Crystal record: AgSbTi2O6 (R3)

The starting structure is that of CdTiO3 (R-3), with Cd replaced by equal parts of Ag and Sb in one ordered arrangement.

The geometry is from PBE (VASP, 520 eV cutoff) under symmetry constraints. Single-point runs followed with r2SCAN (VASP). Values from local-orbital LDA+U (SIESTA; U = 3.5 eV on Ti 3d) and the machine-learned potential MACE-MPA-0 follow a separate relaxation.

Computing times, on virtual CPUs of a shared server
Method | k-points | One run
PBE (VASP) | 6×6×6 | not given
LDA+U (SIESTA) | 6×6×6 | 80 s on 4 CPUs
r2SCAN (VASP) | 6×6×6 | not given
MACE-MPA-0 | n/a | under 1 s on 1 CPU
One run is the wall time to compute the 10-atom cell from scratch, at fixed geometry with those k-points, plus any analysis of its bands, orbitals and charges, which differs between methods.

In PBE, the conduction edge lies off the points of symmetry and was only roughly located, which at times puts the electron mass 10% or more off. In PBE, the valence edge lies off the points of symmetry and was only roughly located, which at times puts the hole mass 10% or more off.

Trigonal, R3 (No. 146, hexagonal axes), with a = 5.209 Å, c = 17.480 Å
O 9b (0.3298, 0.2860, 0.2248), 9b (0.3365, 0.0142, 0.1007)
Ti 3a (0, 0, 0.1680), 3a (0, 0, 0.8410)
Ag 3a (0, 0, 0.6338)
Sb 3a (0, 0, 0.3806)

Ti has 6 O at 1.87 to 2.13 Å; Ag has 3 O at 2.38 Å; Sb has 3 O at 2.03 Å.

Band gap (eV): PBE gives 2.18, LDA+U gives 1.89, r2SCAN gives 2.52
Formation energy (eV/atom): PBE gives −2.144, MACE-MPA-0 gives −2.267
Volume per atom (Å³): PBE gives 13.69, LDA+U gives 12.37, MACE-MPA-0 gives 14.34
Bulk modulus (GPa): MACE-MPA-0 gives 36
Harmonic-mean electron mass (m_e): PBE gives 1.310, r2SCAN gives 1.400
Harmonic-mean hole mass (m_e): PBE gives 1.54, LDA+U gives 2.63, r2SCAN gives 1.54

In PBE the gap is indirect; the valence edge is mainly O p.

At 0 K, MACE-MPA-0 finds no imaginary vibration in a supercell of 80 atoms.